Relaxed structures: FeSi

Films of FeSi with (001) faces were cut to different thicknesses. Each has the bulk's composition, and bare surfaces. The in-plane lattice was held at the bulk's, and all atoms relaxed.

The (001) surface of FeSi (P213), 6.6 Å film, relaxed in PBEsol (Quantum ESPRESSO) (doubtful):
12
Lattice="4.4023 0 0 0 4.4023 0 0 0 18.4198" pbc="T T F"
Si 3.693 2.815 6.643
Fe 2.854 0.619 6.687
Si 0.664 0.693 7.284
Fe 1.547 2.84 7.512
Si 2.871 1.537 8.81
Fe 3.815 3.805 8.76
Si 1.531 3.738 9.61
Fe 0.588 1.604 9.66
Fe 2.855 0.639 10.908
Si 3.739 2.894 11.136
Fe 1.549 2.82 11.733
Si 0.709 0.614 11.777

The (001) surface of FeSi (P213), 8.8 Å film, relaxed in PBEsol (Quantum ESPRESSO) (doubtful):
16
Lattice="4.4023 0 0 0 4.4023 0 0 0 20.6311" pbc="T T F"
Fe 2.86 0.596 6.689
Si 3.695 2.791 6.65
Si 0.669 0.686 7.283
Fe 1.542 2.823 7.525
Si 2.894 1.524 8.804
Fe 3.815 3.791 8.763
Si 1.523 3.718 9.611
Fe 0.611 1.593 9.71
Fe 2.812 0.608 10.921
Si 3.724 2.885 11.02
Si 0.693 0.677 11.827
Fe 1.613 2.812 11.868
Fe 3.743 3.781 13.106
Si 2.87 1.515 13.348
Fe 0.659 1.605 13.942
Si 1.494 3.812 13.981

The (001) surface of FeSi (P213), 11.1 Å film, relaxed in PBEsol (Quantum ESPRESSO) (doubtful):
20
Lattice="4.4023 0 0 0 4.4023 0 0 0 22.8424" pbc="T T F"
Fe 2.859 0.604 6.69
Si 3.692 2.803 6.654
Si 0.667 0.698 7.291
Fe 1.537 2.834 7.527
Si 2.893 1.533 8.802
Fe 3.809 3.8 8.772
Si 1.518 3.719 9.613
Fe 0.605 1.605 9.721
Fe 2.809 0.618 10.924
Si 3.704 2.899 11.02
Si 0.699 0.698 11.822
Fe 1.593 2.819 11.918
Fe 3.797 3.806 13.121
Si 2.884 1.518 13.229
Si 1.509 3.734 14.04
Fe 0.594 1.599 14.071
Fe 2.865 0.633 15.316
Si 3.735 2.9 15.551
Si 0.71 0.601 16.189
Fe 1.543 2.805 16.153

The (001) surface of FeSi (P213), 13.3 Å film, relaxed in PBEsol (Quantum ESPRESSO) (doubtful):
24
Lattice="4.4023 0 0 0 4.4023 0 0 0 25.0537" pbc="T T F"
Fe 2.86 0.597 6.698
Si 3.696 2.796 6.66
Si 0.668 0.692 7.293
Fe 1.54 2.828 7.527
Si 2.894 1.524 8.808
Fe 3.814 3.793 8.778
Si 1.522 3.71 9.617
Fe 0.608 1.599 9.725
Fe 2.81 0.607 10.935
Si 3.703 2.892 11.021
Si 0.7 0.694 11.823
Fe 1.597 2.804 11.929
Fe 3.798 3.799 13.125
Si 2.901 1.507 13.231
Si 1.502 3.712 14.033
Fe 0.609 1.594 14.119
Fe 2.809 0.603 15.329
Si 3.724 2.894 15.437
Si 0.693 0.677 16.246
Fe 1.613 2.81 16.276
Fe 3.741 3.776 17.527
Si 2.869 1.509 17.761
Fe 0.659 1.604 18.356
Si 1.495 3.807 18.394
